Computed properties of W2Ga3 (P4/m)

W2Ga3 was built from Ta2Ga3 (P4/m; itself made from Ti2Ga3 by substitution) by replacing Ta by W.

How was it computed?
VASP relaxed the cell in PBEsol, with PBE PAW potentials (Ga_d, W_sv), a 450 eV cutoff, Gaussian smearing of 0.1 eV. A copy was also relaxed with the machine-learned potential PET-OMat-S, r2SCAN (our DFT code) and PBE (our DFT code).

Computing times, on virtual CPUs of a shared Intel Xeon (Granite Rapids) server
Method | k-points | One run
PBEsol (VASP) | 5×5×8 | not given
PBE (our DFT code) | 5×5×8 | 22 s on 1 CPU
r2SCAN (our DFT code) | 5×5×8 | 47 s on 1 CPU
PET-OMat-S | n/a | under 1 s on 1 CPU
One run is the wall time to compute the 10-atom cell from scratch, at fixed geometry with those k-points, plus any analysis of its bands, orbitals and charges, which differs between methods.

A machine-learned potential finds that this structure, once disturbed, distorts and gains at least 24 meV per atom. The density of states is a broadened average over interpolated bands, and can be 20% or more from the value at the Fermi level itself.

Where are the atoms?
The crystal is tetragonal (P4/m). Its primitive cell in POSCAR format:
W2Ga3
1.0
6.4653 0 0
0 6.4653 0
0 0 3.598
Ga W
6 4
Direct
0.4113 0.8319 0
0.8319 0.5887 0
0.5887 0.1681 0
0.1681 0.4113 0
0.5 0.5 0.5
0 0 0
0.717 0.8503 0.5
0.1497 0.717 0.5
0.8503 0.283 0.5
0.283 0.1497 0.5

What does the calculation predict?
Property | PBEsol | PET-OMat-S | r2SCAN | PBE
Formation energy (eV/atom) | 0.216 | 0.297 | 0.264 | 0.265
Volume per atom (Å³) | 15.04 | 15.62 | 15.17 | 15.59
Density of states at E_F (states/eV per atom) | 0.48 | n/a | 0.46 | 0.49

It has no band gap in PBEsol, and the states at the Fermi level are mainly W d.

What is known of its stability?
At 0 K, PET-OMat-S finds almost no stiffness against one strain. In PBEsol it is unstable against its elements.